Tetragonal La2Cr2CSi2 from first principles

The starting structure is a calculated one from the Alexandria database (agm004541405).

r2SCAN: meta-GGA DFT (our DFT code), gave the structure
HSE06: hybrid DFT (our DFT code), relaxed for itself
PBEsol: plane-wave DFT (Quantum ESPRESSO), relaxed for itself
PET-OMat-S: machine-learned potential, relaxed for itself

Computing times, on virtual CPUs of a shared AMD EPYC server
Method | k-points | One run
r2SCAN (our DFT code) | 10×10×10 | 73 s on 1 CPU
r2SCAN (VASP) | 10×10×10 | not given
PBEsol (Quantum ESPRESSO) | 10×10×10 | not given
r2SCAN+rVV10 (our DFT code) | 10×10×10 | 49 s on 1 CPU
HSE06 (our DFT code) | 8×8×8 | 38 s on 8 CPUs
PET-OMat-S | n/a | under 1 s on 1 CPU
PBEsol+DMFT (w2dynamics) | 10×10×10 | not given
One run is the wall time to compute the 7-atom cell from scratch, at fixed geometry with those k-points, plus any analysis of its bands, orbitals and charges, which differs between methods. DMFT's k-points and times are for primitive cells, which can have fewer atoms, and one run covers its bands and all the iterations of its loop.

The properties listed below are for a state with no moment on Cr. The formation energy's elemental references include diamond-cubic C. HSE06 tends to make a metal's bands too wide and its moments too large, so a GGA is often nearer to measurement. The density of states is a broadened average over interpolated bands, and can be 20% or more from the value at the Fermi level itself.

Property | r2SCAN | HSE06 | PBEsol | PET-OMat-S
Formation energy (eV/atom) | −0.393 | −0.203 | −0.477 | −0.473
Volume per atom (Å³) | 18.83 | 18.57 | 17.78 | 19.13
Bulk modulus (GPa) | n/a | 68 | n/a | 72
Density of states at E_F (states/eV per atom) | 0.68 | 0.31 | 0.89 | n/a
Shear modulus (GPa) | n/a | n/a | n/a | 63
Debye temperature from elasticity (K) | n/a | n/a | n/a | 411
Highest phonon at Γ (cm⁻¹) | n/a | 507 | n/a | 547

It has no band gap in r2SCAN. It has none in HSE06 either. Dynamical mean-field theory (PBEsol+DMFT in w2dynamics; U = 4.5 eV and J = 0.7 eV on Cr d; no 4f states) describes the paramagnet at 600 K. Such results depend on U and J. The paramagnet is a Fermi liquid. It has a mass enhancement of 1.3 and no large unscreened d moment.

At 0 K, LDA in our DFT code finds no imaginary vibration at the zone centre.

The crystal is tetragonal, I4/mmm (No. 139), with a = 4.017 Å, c = 16.332 Å. Its sites are C 2a (0, 0, 0); Si 4e (0, 0, 0.4114); Cr 4c (0, 1/2, 0); La 4e (0, 0, 0.1555).